Relaxed structures: K2SiAs2

In K2SiAs2, every Si atom was replaced by Sn or Pb. Each began in the structure of K2SiAs2, and the atoms and the lattice relaxed within its symmetry.

K2SiAs2 (Ibam), relaxed in PBEsol (VASP):
{"group": "Ibam", "cell": {"a": 6.94, "b": 13.231, "c": 6.343}, "sites": [["As", "8j", 0.1671, 0.1023, 0.5], ["K", "8j", 0.1646, 0.3571, 0.5], ["Si", "4a", 0, 0, 0.25]]}

K2SnAs2 (Ibam), relaxed in PBEsol (VASP):
{"group": "Ibam", "cell": {"a": 7.204, "b": 13.391, "c": 6.909}, "sites": [["As", "8j", 0.1893, 0.1083, 0.5], ["K", "8j", 0.1585, 0.3568, 0.5], ["Sn", "4a", 0, 0, 0.25]]}

K2PbAs2 (Ibam), relaxed in r2SCAN (VASP):
{"group": "Ibam", "cell": {"a": 7.317, "b": 13.567, "c": 7.165}, "sites": [["As", "8j", 0.1944, 0.11, 0.5], ["K", "8j", 0.1599, 0.3576, 0.5], ["Pb", "4a", 0, 0, 0.25]]}

K2PbAs2 (Ibam), relaxed in PBEsol (VASP):
{"group": "Ibam", "cell": {"a": 7.288, "b": 13.403, "c": 7.137}, "sites": [["As", "8j", 0.1954, 0.111, 0.5], ["K", "8j", 0.1578, 0.3583, 0.5], ["Pb", "4a", 0, 0, 0.25]]}
